Trigonal MgAl2GeO6 from first principles

This crystal was built from MgAl2SnO6 (R3) by replacing Sn by Ge.

How was it computed?
HSE06: hybrid DFT (VASP), gave the structure
r2SCAN: meta-GGA DFT (VASP), relaxed for itself
SevenNet-l3i5: machine-learned potential, relaxed for itself

Computing times, on virtual CPUs of a shared Intel Xeon server
Method | k-points | One run
HSE06 (VASP) | 3×3×3 | 5.8 min on 4 CPUs
r2SCAN (VASP) | 7×7×7 | 3.8 min on 1 CPU
LAK (VASP) | 7×7×7 | 5.5 min on 1 CPU
SCAN+rVV10 (VASP) | 7×7×7 | 5.4 min on 1 CPU
r2SCANh (VASP) | 3×3×3 | 5 min on 4 CPUs
HSE06+BSE (VASP) | 6×6×6 | 17 min on 16 CPUs
SevenNet-l3i5 | n/a | 1.3 s on 1 CPU
One run is the wall time to compute the 10-atom cell from scratch, at fixed geometry with those k-points, plus any analysis of its bands, orbitals and charges, which differs between methods. Semilocal runs correct the energies, forces and stresses of HSE06 (VASP) and r2SCANh (VASP) for a coarse k-mesh, and a single run's time leaves them out. The time of a method with +BSE in its name includes its semilocal bands and screening, but not the run whose gap it borrows.

The HSE06 k-mesh is coarse, which can put its gap about 0.05 eV off.

Where are the atoms?
data_MgAl2GeO6
_symmetry_space_group_name_H-M 'R3'
_symmetry_Int_Tables_number 146
_cell_length_a 4.858
_cell_length_b 4.858
_cell_length_c 13.211
_cell_angle_alpha 90
_cell_angle_beta 90
_cell_angle_gamma 120
loop_
_atom_site_label
_atom_site_fract_x
_atom_site_fract_y
_atom_site_fract_z
O1 0.318 0.0029 0.1144
O2 0.3043 0.3591 0.2758
Mg1 0 0 0.0006
Al1 0 0 0.2105
Al2 0 0 0.7123
Ge1 0 0 0.5108

Mg has 6 O at 1.98 to 2.15 Å; Al has 6 O at 1.84 to 1.99 Å; Ge has 6 O at 1.87 to 1.93 Å.

What does the calculation predict?
Property | Method and value
Band gap (eV) | HSE06 gives 6.51, r2SCAN gives 5.29
Formation energy (eV/atom) | HSE06 gives −2.700, r2SCAN gives −2.860, SevenNet-l3i5 gives −2.549
Volume per atom (Å³) | HSE06 gives 9.00, r2SCAN gives 9.02, SevenNet-l3i5 gives 9.34
Bulk modulus (GPa) | SevenNet-l3i5 gives 196
Harmonic-mean electron mass (m_e) | HSE06 gives 0.398, r2SCAN gives 0.426
Harmonic-mean hole mass (m_e) | r2SCAN gives 2.16

In HSE06 the gap is indirect; the conduction edge is mainly O s and Ge s. RPA@r2SCAN in the program VASP has no result, as it didn't converge within the allowed steps. Excitons were added by the Bethe-Salpeter equation (HSE06+BSE, in VASP), on PBEsol bands moved rigidly to the gap of HSE06. The equation's k-mesh and limited bands can put its refractive index 5% off, or 10% near the absorption edge. HSE06's gap is often 1 to 3 eV too narrow in a wide-gap crystal, and about 1 eV in a thin film, which puts the excitons too low by as much, and an index up to 15% too high. In HSE06+BSE, the mean refractive index at 589 nm is 1.88.

What is known of its stability?
At 0 K, SevenNet-l3i5 finds no imaginary vibration at the zone centre.